Relaxed structures: LaScPd6

In LaScPd6, one Pd atom in 24 (next to 8 Pd and 4 Sc) was replaced by In or Au. All runs used one cell of 32 atoms, in which the atoms and the lattice relaxed.

LaScPd6 (P4/mmm), relaxed in r2SCAN:
{"group": "P4/mmm", "cell": {"a": 4.099, "c": 8.146}, "sites": [["La", "1a", 0, 0, 0], ["Pd", "1c", 0.5, 0.5, 0], ["Pd", "1d", 0.5, 0.5, 0.5], ["Pd", "4i", 0, 0.5, 0.2665], ["Sc", "1b", 0, 0, 0.5]]}

LaScPd6 (P4/mmm), relaxed in PBEsol:
{"group": "P4/mmm", "cell": {"a": 4.058, "c": 8.064}, "sites": [["La", "1a", 0, 0, 0], ["Pd", "1c", 0.5, 0.5, 0], ["Pd", "1d", 0.5, 0.5, 0.5], ["Pd", "4i", 0, 0.5, 0.265], ["Sc", "1b", 0, 0, 0.5]]}

In substituting for Pd (next to 8 Pd and 4 Sc) in LaScPd6 (P4/mmm), 1 in 24, relaxed in r2SCAN:
{"group": "I4/mmm", "cell": {"a": 8.283, "c": 16.116}, "sites": [["In", "2b", 0, 0, 0.5], ["La", "8f", 0.25, 0.25, 0.25], ["Pd", "2a", 0, 0, 0], ["Pd", "4c", 0, 0.5, 0], ["Pd", "4d", 0, 0.5, 0.25], ["Pd", "4e", 0, 0, 0.2523], ["Pd", "16n", 0, 0.2501, 0.1187], ["Pd", "16n", 0, 0.252, 0.3861], ["Sc", "8h", 0.2361, 0.2361, 0]]}

In substituting for Pd (next to 8 Pd and 4 Sc) in LaScPd6 (P4/mmm), 1 in 24, relaxed in PBEsol:
{"group": "I4/mmm", "cell": {"a": 8.196, "c": 15.969}, "sites": [["In", "2b", 0, 0, 0.5], ["La", "8f", 0.25, 0.25, 0.25], ["Pd", "2a", 0, 0, 0], ["Pd", "4c", 0, 0.5, 0], ["Pd", "4d", 0, 0.5, 0.25], ["Pd", "4e", 0, 0, 0.2523], ["Pd", "16n", 0, 0.2499, 0.1194], ["Pd", "16n", 0, 0.2522, 0.385], ["Sc", "8h", 0.2367, 0.2367, 0]]}

Au substituting for Pd (next to 8 Pd and 4 Sc) in LaScPd6 (P4/mmm), 1 in 24, relaxed in r2SCAN:
{"group": "I4/mmm", "cell": {"a": 8.225, "c": 16.243}, "sites": [["Au", "2b", 0, 0, 0.5], ["La", "8f", 0.25, 0.25, 0.25], ["Pd", "2a", 0, 0, 0], ["Pd", "4c", 0, 0.5, 0], ["Pd", "4d", 0, 0.5, 0.25], ["Pd", "4e", 0, 0, 0.25], ["Pd", "16n", 0, 0.25, 0.1172], ["Pd", "16n", 0, 0.2516, 0.3835], ["Sc", "8h", 0.2453, 0.2453, 0]]}

Au substituting for Pd (next to 8 Pd and 4 Sc) in LaScPd6 (P4/mmm), 1 in 24, relaxed in PBEsol:
{"group": "I4/mmm", "cell": {"a": 8.141, "c": 16.095}, "sites": [["Au", "2b", 0, 0, 0.5], ["La", "8f", 0.25, 0.25, 0.25], ["Pd", "2a", 0, 0, 0], ["Pd", "4c", 0, 0.5, 0], ["Pd", "4d", 0, 0.5, 0.25], ["Pd", "4e", 0, 0, 0.2502], ["Pd", "16n", 0, 0.25, 0.1179], ["Pd", "16n", 0, 0.2515, 0.3827], ["Sc", "8h", 0.2455, 0.2455, 0]]}
